Relaxed structures: GdNbO4

In GdNbO4, one Nb atom in 4 was replaced by Na or Ag. All runs used one cell of 24 atoms, in which the atoms and the lattice relaxed.

Na substituting for Nb in GdNbO4 (C2/c), 1 in 4, spin-polarized, relaxed in PBEsol:
24
Lattice="0.0669 -5.5365 3.7178 0.0669 5.5365 3.7178 -7.3212 0 0.2016" pbc="T T T"
O -2.478 -0.473 0.682
Na -4.559 1.294 1.055
O -6.64 -0.473 1.428
O -1.235 3.259 2.562
O -4.693 -2.577 2.686
Gd -2.628 -1.376 2.863
Nb -6.083 -1.342 3.014
O -4.48 -0.042 2.964
O -1.245 0.5 3.004
O -0.495 -2.277 3.065
O -4.358 2.96 3.142
O -6.664 2.382 4.507
O -6.342 -0.215 4.569
Gd -0.832 -4.134 4.672
O -2.68 -2.781 4.739
Nb -0.832 1.3 4.672
O -6.305 -2.781 4.808
Gd -4.492 1.332 4.773
O -2.642 -0.215 4.978
O -2.32 2.382 5.04
O -0.418 0.5 6.341
Nb -2.901 -1.342 6.532
O -4.504 -0.042 6.582
Gd -6.356 -1.376 6.683

Ag substituting for Nb in GdNbO4 (C2/c), 1 in 4, spin-polarized, relaxed in PBEsol:
24
Lattice="0.2166 -5.4629 3.9343 0.2166 5.4629 3.9343 -6.9312 0 -0.093" pbc="T T T"
O -2.57 -0.355 0.806
Ag -4.278 0.894 0.925
O -5.986 -0.355 1.045
O -4.553 -2.257 2.506
O -1.056 3.185 2.545
Gd -5.858 3.996 2.82
Nb -5.906 -1.07 2.913
O -4.173 0.386 2.878
Gd -2.482 -1.467 2.965
O -0.737 0.34 3.096
O -0.352 -2.278 3.333
O -3.786 3.206 3.279
O -2.678 -3.185 4.548
O -6.182 2.315 4.477
O -5.742 -0.346 4.705
Gd -0.596 -4.036 4.906
Nb -0.596 1.089 4.906
Gd -4.061 1.496 4.86
O -2.381 -0.346 5.015
O -5.445 -3.185 5.171
O -1.94 2.315 5.242
O -0.454 0.34 6.716
Nb -2.217 -1.07 6.806
O -3.95 0.386 6.842

Ag substituting for Nb in GdNbO4 (C2/c), 1 in 4, spin-polarized, relaxed in r2SCAN:
24
Lattice="0.2206 -5.5049 3.9481 0.2206 5.5049 3.9481 -6.9852 0 -0.0975" pbc="T T T"
O -2.582 -0.361 0.797
Ag -4.311 0.896 0.926
O -6.04 -0.361 1.055
O -4.588 -2.259 2.513
O -1.067 3.22 2.557
Gd -5.903 4.037 2.83
Nb -5.95 -1.087 2.92
O -4.185 0.397 2.875
Gd -2.498 -1.468 2.97
O -0.748 0.351 3.118
O -0.348 -2.285 3.341
O -3.812 3.246 3.287
O -6.23 2.322 4.491
O -2.706 -3.225 4.567
O -5.777 -0.362 4.705
Gd -0.597 -4.073 4.923
Nb -0.597 1.109 4.923
Gd -4.09 1.505 4.874
O -2.403 -0.362 5.043
O -5.474 -3.225 5.182
O -1.95 2.322 5.257
O -0.447 0.351 6.728
Nb -2.23 -1.087 6.829
O -3.995 0.397 6.873
